Relaxed structures: TlInF3

Films of TlInF3 were cut with (010) or (110) faces. Each has the bulk's composition, and bare surfaces. Indices refer to the conventional cell of the ordered crystal (C2/m). The in-plane lattice was held at the bulk's, and all atoms relaxed.

TlInF3 (C2/m), relaxed in PBEsol:
{"group": "C2/m", "cell": {"a": 15.417, "b": 4.354, "c": 5.694, "beta": 103.99}, "sites": [["F", "4i", 0.0696, 0, 0.813], ["F", "4i", 0.0838, 0.5, 0.4884], ["F", "4i", 0.1831, 0.5, 0.9948], ["In", "4i", 0.0412, 0.5, 0.8128], ["Tl", "4i", 0.1986, 0, 0.2486]]}

The (010) surface of TlInF3 (C2/m), 8.7 Å film, relaxed in r2SCAN:
40
Lattice="14.9847 -0.0992 0 -0.7746 5.6982 0 0 0 19.5304" pbc="T T F"
Tl 9.869 2.649 6.281
Tl 4.341 2.95 6.281
F 2.516 1.173 6.447
F 13.454 2.234 6.408
F 0.756 3.365 6.408
F 11.694 4.426 6.447
F 6.048 1.26 6.568
F 8.162 4.339 6.568
In 0.438 1.314 6.706
In 13.772 4.285 6.706
Tl 11.704 0.172 8.549
Tl 2.507 5.427 8.549
F 8.698 0.483 8.646
In 6.669 1.499 8.577
In 7.542 4.1 8.577
F 5.512 5.116 8.646
F 0.733 1.586 8.747
F 4.479 1.898 8.736
F 9.731 3.701 8.736
F 13.477 4.013 8.747
F 2.626 0.902 10.794
F 6.372 1.214 10.784
F 7.838 4.385 10.784
F 11.584 4.697 10.794
F 13.391 2.217 10.884
F 0.819 3.382 10.884
In 0.437 1.301 10.953
Tl 10.386 2.528 10.982
Tl 3.824 3.071 10.982
In 13.774 4.299 10.953
In 6.667 1.485 12.824
In 7.543 4.114 12.824
F 1.057 1.539 12.963
F 13.153 4.06 12.963
F 8.635 0.466 13.122
F 4.589 1.627 13.084
F 9.621 3.972 13.084
F 5.575 5.133 13.122
Tl 12.221 0.051 13.249
Tl 1.99 5.548 13.249

The (010) surface of TlInF3 (C2/m), 8.7 Å film, relaxed in PBEsol:
40
Lattice="15.088 -0.0002 0 -0.7426 5.6457 0 0 0 19.5304" pbc="T T F"
Tl 10.024 2.695 6.28
Tl 4.322 2.951 6.28
F 2.535 1.137 6.387
F 13.568 2.296 6.443
F 0.777 3.349 6.443
F 11.811 4.509 6.387
F 6.072 1.316 6.538
F 8.273 4.329 6.538
In 0.467 1.294 6.719
In 13.878 4.352 6.719
Tl 11.773 0.226 8.548
In 6.701 1.542 8.546
In 7.644 4.103 8.546
Tl 2.572 5.419 8.548
F 8.754 0.535 8.641
F 5.591 5.111 8.641
F 4.503 1.954 8.711
F 9.842 3.691 8.711
F 0.84 1.499 8.762
F 13.506 4.147 8.762
F 2.67 0.869 10.82
F 6.333 1.324 10.769
F 8.012 4.322 10.769
F 11.676 4.777 10.82
F 13.507 2.288 10.889
F 0.839 3.358 10.889
In 0.472 1.281 10.984
Tl 10.488 2.596 10.982
Tl 3.858 3.049 10.982
In 13.874 4.365 10.984
In 6.705 1.529 12.811
In 7.64 4.117 12.811
F 1.101 1.507 12.992
F 13.245 4.139 12.992
F 8.693 0.526 13.087
F 4.638 1.686 13.143
F 9.707 3.959 13.143
F 5.653 5.119 13.087
Tl 12.237 0.128 13.251
Tl 2.108 5.518 13.251

The (110) surface of TlInF3 (C2/m), 8.4 Å film, relaxed in r2SCAN:
20
Lattice="5.7505 0.024 0 -1.8492 7.7203 0 0 0 20.7785" pbc="T T F"
F -0.401 6.419 6.665
Tl 3.407 4.931 6.85
F 2.613 1.54 7.736
F 4.869 3.172 7.739
In -0.549 7.633 8.348
In 4.567 1.141 8.379
F 1.43 6.986 8.794
F -1.268 5.75 9.172
Tl 0.758 4.206 9.382
F 4.283 1.919 10.311
F 1.478 0.519 10.468
Tl 3.154 5.952 11.396
F -0.571 4.384 11.607
F 2.482 3.172 11.985
In 1.193 1.297 12.4
In 4.461 2.525 12.431
F 3.148 0.898 13.042
F -0.957 6.986 13.039
Tl 0.504 5.227 13.928
F 4.312 3.739 14.114

The (110) surface of TlInF3 (C2/m), 8.4 Å film, relaxed in PBEsol:
20
Lattice="5.6943 0.0001 0 -1.8634 7.7898 0 0 0 20.7785" pbc="T T F"
F -0.528 6.524 6.606
Tl 3.341 4.907 6.864
F 4.879 3.157 7.671
F 2.566 1.555 7.756
In -0.598 7.682 8.336
In 4.526 1.154 8.382
F 1.378 7.023 8.745
F -1.306 5.773 9.14
Tl 0.718 4.257 9.387
F 4.259 2.011 10.287
F 1.435 0.422 10.491
Tl 3.113 5.967 11.391
F -0.558 4.45 11.639
F 2.453 3.2 12.033
In 1.169 1.279 12.396
In 4.429 2.541 12.443
F 3.128 0.878 13.022
F -1.048 7.066 13.107
Tl 0.49 5.316 13.915
F 4.359 3.699 14.173
